Trigonal Sr5V4O15 from first principles

The starting structure is that of Sr5Ta4O15 (P-3m1), with Ta replaced by V.

VASP relaxed the atoms and the lattice in PBE+U, with PBE PAW potentials (O, V_pv, Sr_sv), a 520 eV cutoff, Gaussian smearing of 0.05 eV, U = 3.25 eV on V d and 5×5×2 k-points along the computed cell's own vectors. r2SCAN was run once at that geometry, with no U, from the same starting spins. The spins are collinear and spin–orbit coupling is left out, so no moment has an orbital part. An atom's moment is the part within a sphere round it, so the atoms' moments needn't add up to the cell's.

Computing times, on virtual CPUs of a shared Intel Xeon server
Method | k-points | Work | Runs | Total CPU time
PBE+U (VASP) | 5×5×2 | 1 cell of 24 atoms, relaxed | 4 | 56 min
r2SCAN (VASP) | 5×5×2 | 1 cell of 24 atoms, fixed geometry | 1 | 49 min
A total includes any relaxation, mostly from another method's geometry, and further runs for band edges, spin states, other properties or references, whose cells and meshes can differ.

The PBE+U formation energy is against the pure elements, each relaxed by the same method but with no U on V. It includes the fitted corrections of Wang et al. (2021) that the Materials Project uses: −0.687 eV for each O and −1.700 eV for each V. In a test on known compounds, such values lay typically 0.05 eV per atom from measured enthalpies, and over 0.18 in one case of ten. It doesn't show whether the crystal is stable against other compounds.

Property | Method and value
Net spin moment of the 24-atom cell | PBE+U gives 0.00 μB, r2SCAN gives 0.00 μB
Formation energy | PBE+U gives −2.876 eV/atom
Volume | PBE+U gives 12.30 Å³ per atom

In PBE+U the state given has no atom with a moment of 0.1 μB or more, and a gap at the computed k-points. Its spins started with sizes of 3 μB on V. The crystal was first relaxed from a start with parallel spins, and two other patterns of signs were then tried at that geometry. Both ended with much the same moments as the first. An order that wasn't tried may lie lower. The relaxation kept the symmetry of the atoms and their starting spins. Any distortions of under 0.02 Å were then averaged out.

The crystal is trigonal, P-3m1 (No. 164), with a = 5.496 Å, c = 11.287 Å. These and the sites are of the conventional cell, and the computed one has 24 atoms.

Element | Site | Position | Spin moment in PBE+U (μB) | Spin moment in r2SCAN (μB)
O | 6i | 0.3274, 0.1637, 0.3889 | 0.00 | 0.00
O | 3e | 0, 1/2, 0 | 0.00 | 0.00
O | 6i | 0.1696, 0.3392, 0.1929 | 0.00 | 0.00
V | 2d | 1/3, 2/3, 0.1068 | 0.00 | 0.00
V | 2c | 0, 0, 0.3205 | 0.00 | 0.00
Sr | 2d | 1/3, 2/3, 0.4211 | 0.00 | 0.00
Sr | 2d | 2/3, 1/3, 0.2013 | 0.00 | 0.00
Sr | 1a | 0, 0, 0 | 0.00 | 0.00